Relaxed structures: W2GeSi3

The amount of Al in W2GeSi3 was varied, by putting it in place of one Si atom (next to 5 Si and 5 W) in cells of 36 and 12 atoms. In each cell the atoms and the lattice relaxed.

Al substituting for Si (next to 5 Si and 5 W) in W2GeSi3 (Aem2), 5.56% Al, relaxed in LDA (GPAW):
36
Lattice="-0.0005 0 7.895 -0.0003 -6.8153 3.9475 9.0858 0 -0.0006" pbc="T T T"
Si 1.11 -1.139 0.663
Si 5.709 -1.139 0.678
W 7.968 -1.171 1.934
W 3.386 -1.141 1.97
Ge 5.675 -5.679 3.291
Ge 3.412 -3.406 3.291
Si 7.948 -3.409 3.273
Si 1.125 -1.121 3.264
Ge 5.686 -1.122 3.288
Si 3.377 -5.679 4.629
Si 1.109 -3.405 4.611
Si 5.709 -3.404 4.625
Si 3.373 -1.138 4.629
Si 7.982 -1.133 4.622
Si 7.979 -5.679 4.656
W 1.153 -5.679 5.882
W 5.657 -5.679 5.891
W 3.386 -3.402 5.917
W 7.968 -3.372 5.881
W 1.125 -1.138 5.907
W 5.69 -1.139 5.916
Ge 3.41 -5.679 7.243
Al 7.95 -5.679 7.241
Si 1.125 -3.422 7.211
Ge 5.686 -3.421 7.235
Ge 3.411 -1.138 7.238
Si 7.948 -1.134 7.22
Si 1.1 -5.679 8.574
Si 5.717 -5.679 8.586
Si 3.373 -3.405 8.576
Si 7.981 -3.411 8.57
W 3.385 -5.679 9.86
W 7.969 -5.679 9.895
W 1.125 -3.405 9.855
W 5.69 -3.405 9.863
Si 1.137 -5.679 11.168

Al substituting for Si (next to 5 Si and 5 W) in W2GeSi3 (Aem2), 16.7% Al, relaxed in LDA (GPAW):
12
Lattice="0.0006 2.2711 -3.9835 0.0006 -2.2711 -3.9835 -9.0869 0 0.0013" pbc="T T T"
Si -7.978 -1.136 -4.671
Ge -3.38 -1.136 -4.651
Ge -5.675 1.136 -4.642
Al -1.135 1.136 -4.633
Si -5.708 -1.136 -3.304
Si -1.105 -1.136 -3.255
Si -7.979 1.136 -3.309
Si -3.375 1.136 -3.295
W -7.915 -1.136 -2.026
W -3.448 -1.136 -2.023
W -5.7 1.136 -2.002
W -1.118 1.136 -2.016
